Relaxed structures: Cu2ZnGeS4

In Cu2ZnGeS4, one Ge atom in 5 was replaced by Si, Ga or In. All runs used one cell of 40 atoms, in which the atoms and the lattice relaxed.

Cu2ZnGeS4 (I-42m), relaxed in BEEF-vdW (VASP):
{"group": "I-42m", "cell": {"a": 5.367, "c": 10.832}, "sites": [["Cu", "4d", 0, 0.5, 0.25], ["Ge", "2b", 0, 0, 0.5], ["S", "8i", 0.2417, 0.2417, 0.6263], ["Zn", "2a", 0, 0, 0]]}

Si substituting for Ge in Cu2ZnGeS4 (I-42m), 1 in 5, relaxed in r2SCAN (our DFT code):
{"group": "I-4", "cell": {"a": 11.782, "c": 10.601}, "sites": [["Cu", "2c", 0, 0.5, 0.25], ["Cu", "2d", 0, 0.5, 0.75], ["Cu", "8g", 0.0993, 0.801, 0.2521], ["Cu", "8g", 0.1, 0.8011, 0.7483], ["Ge", "8g", 0.0989, 0.3, 0.9997], ["S", "8g", 0.0463, 0.1398, 0.621], ["S", "8g", 0.0466, 0.6521, 0.8722], ["S", "8g", 0.0513, 0.1545, 0.1273], ["S", "8g", 0.0546, 0.6484, 0.3735], ["S", "8g", 0.2439, 0.2509, 0.8721], ["Si", "2b", 0, 0, 0.5], ["Zn", "2a", 0, 0, 0], ["Zn", "8g", 0.1006, 0.2987, 0.4993]]}

Si substituting for Ge in Cu2ZnGeS4 (I-42m), 1 in 5, relaxed in PBEsol (our DFT code):
{"group": "I-4", "cell": {"a": 11.725, "c": 10.502}, "sites": [["Cu", "2c", 0, 0.5, 0.25], ["Cu", "2d", 0, 0.5, 0.75], ["Cu", "8g", 0.0993, 0.8012, 0.2523], ["Cu", "8g", 0.1, 0.8011, 0.748], ["Ge", "8g", 0.0989, 0.2999, 0.9997], ["S", "8g", 0.0466, 0.1408, 0.6226], ["S", "8g", 0.0477, 0.6518, 0.8703], ["S", "8g", 0.0509, 0.1534, 0.1292], ["S", "8g", 0.0535, 0.6487, 0.3717], ["S", "8g", 0.2448, 0.2504, 0.8702], ["Si", "2b", 0, 0, 0.5], ["Zn", "2a", 0, 0, 0], ["Zn", "8g", 0.1007, 0.2988, 0.4993]]}

Si substituting for Ge in Cu2ZnGeS4 (I-42m), 1 in 5, relaxed in BEEF-vdW (VASP):
{"group": "I-4", "cell": {"a": 11.968, "c": 10.803}, "sites": [["Cu", "2c", 0, 0.5, 0.25], ["Cu", "2d", 0, 0.5, 0.75], ["Cu", "8g", 0.099, 0.8013, 0.2525], ["Cu", "8g", 0.1004, 0.8014, 0.748], ["Ge", "8g", 0.0987, 0.3, 0.9996], ["S", "8g", 0.0458, 0.1385, 0.6194], ["S", "8g", 0.0467, 0.6523, 0.8727], ["S", "8g", 0.0513, 0.1548, 0.1266], ["S", "8g", 0.0549, 0.6483, 0.3741], ["S", "8g", 0.2433, 0.2509, 0.8726], ["Si", "2b", 0, 0, 0.5], ["Zn", "2a", 0, 0, 0], ["Zn", "8g", 0.1008, 0.2985, 0.4991]]}

Si substituting for Ge in Cu2ZnGeS4 (I-42m), 1 in 5, relaxed in r2SCAN+rVV10 (our DFT code):
{"group": "I-4", "cell": {"a": 11.737, "c": 10.555}, "sites": [["Cu", "2c", 0, 0.5, 0.25], ["Cu", "2d", 0, 0.5, 0.75], ["Cu", "8g", 0.0994, 0.8011, 0.2521], ["Cu", "8g", 0.0999, 0.8011, 0.7482], ["Ge", "8g", 0.0989, 0.3, 0.9997], ["S", "8g", 0.0465, 0.1401, 0.6213], ["S", "8g", 0.0468, 0.652, 0.872], ["S", "8g", 0.0512, 0.1543, 0.1276], ["S", "8g", 0.0544, 0.6484, 0.3733], ["S", "8g", 0.2441, 0.2509, 0.8719], ["Si", "2b", 0, 0, 0.5], ["Zn", "2a", 0, 0, 0], ["Zn", "8g", 0.1006, 0.2987, 0.4994]]}

Si substituting for Ge in Cu2ZnGeS4 (I-42m), 1 in 5, relaxed in HSE06 (our DFT code):
{"group": "I-4", "cell": {"a": 11.844, "c": 10.711}, "sites": [["Cu", "2c", 0, 0.5, 0.25], ["Cu", "2d", 0, 0.5, 0.75], ["Cu", "8g", 0.0995, 0.8011, 0.2519], ["Cu", "8g", 0.0997, 0.801, 0.7484], ["Ge", "8g", 0.099, 0.3, 0.9997], ["S", "8g", 0.0453, 0.6524, 0.8747], ["S", "8g", 0.046, 0.1386, 0.6193], ["S", "8g", 0.0517, 0.1559, 0.125], ["S", "8g", 0.0561, 0.6479, 0.3756], ["S", "8g", 0.2427, 0.2516, 0.8744], ["Si", "2b", 0, 0, 0.5], ["Zn", "2a", 0, 0, 0], ["Zn", "8g", 0.1004, 0.2984, 0.4993]]}

Ga substituting for Ge in Cu2ZnGeS4 (I-42m), 1 in 5, relaxed in r2SCAN (our DFT code):
{"group": "I-4", "cell": {"a": 11.802, "c": 10.64}, "sites": [["Cu", "2c", 0, 0.5, 0.25], ["Cu", "2d", 0, 0.5, 0.75], ["Cu", "8g", 0.0996, 0.7992, 0.7501], ["Cu", "8g", 0.1006, 0.8004, 0.2496], ["Ga", "2b", 0, 0, 0.5], ["Ge", "8g", 0.1008, 0.3001, 0.0002], ["S", "8g", 0.0449, 0.651, 0.8741], ["S", "8g", 0.0489, 0.1472, 0.6285], ["S", "8g", 0.0518, 0.1547, 0.1274], ["S", "8g", 0.0545, 0.6488, 0.3724], ["S", "8g", 0.2465, 0.2517, 0.8738], ["Zn", "2a", 0, 0, 0], ["Zn", "8g", 0.0987, 0.2978, 0.5027]]}

Ga substituting for Ge in Cu2ZnGeS4 (I-42m), 1 in 5, relaxed in PBEsol (our DFT code):
{"group": "I-4", "cell": {"a": 11.742, "c": 10.544}, "sites": [["Cu", "2c", 0, 0.5, 0.25], ["Cu", "2d", 0, 0.5, 0.75], ["Cu", "8g", 0.0997, 0.7992, 0.7503], ["Cu", "8g", 0.1006, 0.8003, 0.2494], ["Ga", "2b", 0, 0, 0.5], ["Ge", "8g", 0.1008, 0.3001, 0.0002], ["S", "8g", 0.0461, 0.6506, 0.8723], ["S", "8g", 0.0491, 0.1478, 0.6299], ["S", "8g", 0.0515, 0.1535, 0.1293], ["S", "8g", 0.0534, 0.6492, 0.3705], ["S", "8g", 0.2477, 0.2513, 0.8718], ["Zn", "2a", 0, 0, 0], ["Zn", "8g", 0.0987, 0.2979, 0.5024]]}

Ga substituting for Ge in Cu2ZnGeS4 (I-42m), 1 in 5, relaxed in BEEF-vdW (VASP):
{"group": "I-4", "cell": {"a": 11.994, "c": 10.842}, "sites": [["Cu", "2c", 0, 0.5, 0.25], ["Cu", "2d", 0, 0.5, 0.75], ["Cu", "8g", 0.0995, 0.7995, 0.7498], ["Cu", "8g", 0.101, 0.8006, 0.2501], ["Ga", "2b", 0, 0, 0.5], ["Ge", "8g", 0.1004, 0.3003, 0.0002], ["S", "8g", 0.0449, 0.6511, 0.8747], ["S", "8g", 0.0487, 0.1468, 0.6279], ["S", "8g", 0.0517, 0.1551, 0.1268], ["S", "8g", 0.0547, 0.6486, 0.3732], ["S", "8g", 0.2459, 0.2518, 0.8745], ["Zn", "2a", 0, 0, 0], ["Zn", "8g", 0.0988, 0.2972, 0.5031]]}

Ga substituting for Ge in Cu2ZnGeS4 (I-42m), 1 in 5, relaxed in r2SCAN+rVV10 (our DFT code):
{"group": "I-4", "cell": {"a": 11.756, "c": 10.596}, "sites": [["Cu", "2c", 0, 0.5, 0.25], ["Cu", "2d", 0, 0.5, 0.75], ["Cu", "8g", 0.0997, 0.7991, 0.7502], ["Cu", "8g", 0.1006, 0.8004, 0.2495], ["Ga", "2b", 0, 0, 0.5], ["Ge", "8g", 0.1008, 0.3001, 0.0002], ["S", "8g", 0.0451, 0.6509, 0.8739], ["S", "8g", 0.049, 0.1473, 0.6288], ["S", "8g", 0.0518, 0.1544, 0.1276], ["S", "8g", 0.0543, 0.6489, 0.3721], ["S", "8g", 0.2468, 0.2516, 0.8735], ["Zn", "2a", 0, 0, 0], ["Zn", "8g", 0.0986, 0.2979, 0.5026]]}

In substituting for Ge in Cu2ZnGeS4 (I-42m), 1 in 5, relaxed in r2SCAN (our DFT code):
{"group": "I-4", "cell": {"a": 11.854, "c": 10.692}, "sites": [["Cu", "2c", 0, 0.5, 0.25], ["Cu", "2d", 0, 0.5, 0.75], ["Cu", "8g", 0.101, 0.7972, 0.7535], ["Cu", "8g", 0.1014, 0.7975, 0.2453], ["Ge", "8g", 0.1027, 0.3002, 0.001], ["In", "2b", 0, 0, 0.5], ["S", "8g", 0.0422, 0.6501, 0.8757], ["S", "8g", 0.0523, 0.1549, 0.1269], ["S", "8g", 0.0527, 0.1572, 0.6378], ["S", "8g", 0.0546, 0.6491, 0.3715], ["S", "8g", 0.247, 0.7491, 0.6242], ["Zn", "2a", 0, 0, 0], ["Zn", "8g", 0.0979, 0.3013, 0.5036]]}

In substituting for Ge in Cu2ZnGeS4 (I-42m), 1 in 5, relaxed in PBEsol (our DFT code):
{"group": "I-4", "cell": {"a": 11.796, "c": 10.584}, "sites": [["Cu", "2c", 0, 0.5, 0.25], ["Cu", "2d", 0, 0.5, 0.75], ["Cu", "8g", 0.101, 0.7973, 0.7537], ["Cu", "8g", 0.1013, 0.7975, 0.2452], ["Ge", "8g", 0.1027, 0.3001, 0.0009], ["In", "2b", 0, 0, 0.5], ["S", "8g", 0.0436, 0.6497, 0.8739], ["S", "8g", 0.0518, 0.1537, 0.1289], ["S", "8g", 0.0528, 0.1575, 0.6393], ["S", "8g", 0.0536, 0.6495, 0.3695], ["S", "8g", 0.2472, 0.7502, 0.6263], ["Zn", "2a", 0, 0, 0], ["Zn", "8g", 0.0978, 0.3011, 0.5031]]}

In substituting for Ge in Cu2ZnGeS4 (I-42m), 1 in 5, relaxed in BEEF-vdW (VASP):
{"group": "I-4", "cell": {"a": 12.049, "c": 10.893}, "sites": [["Cu", "2c", 0, 0.5, 0.25], ["Cu", "2d", 0, 0.5, 0.75], ["Cu", "8g", 0.1008, 0.7978, 0.7525], ["Cu", "8g", 0.1015, 0.7979, 0.2461], ["Ge", "8g", 0.1026, 0.3002, 0.0009], ["In", "2b", 0, 0, 0.5], ["S", "8g", 0.0417, 0.6506, 0.8759], ["S", "8g", 0.0523, 0.1552, 0.1263], ["S", "8g", 0.0525, 0.1568, 0.6368], ["S", "8g", 0.0548, 0.6489, 0.3724], ["S", "8g", 0.2472, 0.7486, 0.6234], ["Zn", "2a", 0, 0, 0], ["Zn", "8g", 0.0981, 0.3016, 0.5043]]}

In substituting for Ge in Cu2ZnGeS4 (I-42m), 1 in 5, relaxed in r2SCAN+rVV10 (our DFT code):
{"group": "I-4", "cell": {"a": 11.806, "c": 10.647}, "sites": [["Cu", "2c", 0, 0.5, 0.25], ["Cu", "2d", 0, 0.5, 0.75], ["Cu", "8g", 0.1011, 0.7971, 0.7537], ["Cu", "8g", 0.1013, 0.7974, 0.2451], ["Ge", "8g", 0.1028, 0.3001, 0.0009], ["In", "2b", 0, 0, 0.5], ["S", "8g", 0.0424, 0.65, 0.8756], ["S", "8g", 0.0522, 0.1547, 0.1271], ["S", "8g", 0.0527, 0.1573, 0.6382], ["S", "8g", 0.0544, 0.6492, 0.3712], ["S", "8g", 0.247, 0.7495, 0.6244], ["Zn", "2a", 0, 0, 0], ["Zn", "8g", 0.0977, 0.3013, 0.5035]]}
